Sr2Cu2Zn (Immm)

The starting structure is a calculated one from the Alexandria database (agm002266985).

The geometry is from r2SCAN (our DFT code, 500 eV cutoff) under symmetry constraints. Values from PBEsol (our DFT code) follow a separate relaxation.

Computing times, on virtual CPUs of a shared AMD EPYC server
Method | k-points | One run
r2SCAN (our DFT code) | 10×10×10 | 74 s on 1 CPU
PBEsol (our DFT code) | 10×10×10 | 69 s on 1 CPU
rSCAN (GPAW) | 10×10×10 | not given
HSE06 (our DFT code) | 8×8×8 | 49 s on 8 CPUs
One run is the wall time to compute the 5-atom cell from scratch, at fixed geometry with those k-points, plus any analysis of its bands, orbitals and charges, which differs between methods.

The plasma energy is the unscreened one, from the bands' slopes on the Fermi surface, which was sampled on a fine grid of its own, and not on the k-mesh. It is not the plasmon's energy, which is shifted by transitions between bands. Among metals that have been measured, Drude fits to optical data mostly come within 10% of such values for simple and noble metals. They are up to about 40% lower for transition metals and their compounds, and lower still for strongly correlated ones. The mean over directions is a root mean square. The product ρλ of resistivity and mean free path follows from the Fermi surface alone, which was sampled on a fine grid of its own, and not on the k-mesh. It assumes one mean free path λ for all electrons, and gives neither ρ nor λ by itself. The smaller it is, the less resistivity a thin film's or wire's surfaces add. As a guide to real films it is rough: among metals that have been measured, fits to resistivity against thickness match it for some, and are larger for most, at times tenfold. The mean over directions is a harmonic one.

The crystal is orthorhombic (Immm). Its primitive cell in JSON:
{"lattice_angstrom": [[-2.1212, 3.0581, 4.7717], [2.1212, -3.0581, 4.7717], [2.1212, 3.0581, -4.7717]], "species": ["Cu", "Cu", "Zn", "Sr", "Sr"], "fractional": [[0.2041, 0.0, 0.2041], [0.7959, 0.0, 0.7959], [0.0, 0.5, 0.5], [0.3138, 0.3138, 0.0], [0.6862, 0.6862, 0.0]]}

Property | Method and value
Formation energy (eV/atom) | r2SCAN gives −0.098, PBEsol gives −0.077
Volume per atom (Å³) | r2SCAN gives 24.76, PBEsol gives 23.60
Drude plasma energy (mean over directions), in eV | r2SCAN gives 4.06, PBEsol gives 4.06
Resistivity times mean free path, ρλ (mean over directions), in 10⁻¹⁶ Ω m² | r2SCAN gives 18.2, PBEsol gives 17.4

It has no band gap in r2SCAN. It has none in HSE06 either.

At 0 K, the machine-learned potential PET-OMAD-S finds a vibration that is very soft or unstable.